Relaxed structures: InGaAs2

The crystal structure of InGaAs2 was changed from Cm to P-4m2 or R3m. The composition was held, and the atoms and the lattice relaxed within each structure's symmetry.

InGaAs2 (Cm), relaxed in PBE (VASP):
{"group": "Cm", "cell": {"a": 21.968, "b": 4.224, "c": 7.317, "beta": 109.45}, "sites": [["As", "2a", 0.1724, 0, 0.5044], ["As", "2a", 0.1737, 0.5, 0.0082], ["As", "2a", 0.3274, 0, 0.9938], ["As", "2a", 0.3334, 0.5, 0.5002], ["As", "2a", 0.4961, 0, 0.5099], ["As", "2a", 0.498, 0.5, 0.9837], ["Ga", "2a", 0.2932, 0.5, 0.1283], ["Ga", "2a", 0.2932, 0, 0.6247], ["Ga", "2a", 0.4552, 0.5, 0.6223], ["In", "2a", 0.1258, 0.5, 0.628], ["In", "2a", 0.1261, 0, 0.1238], ["In", "2a", 0.4555, 0, 0.1228]]}
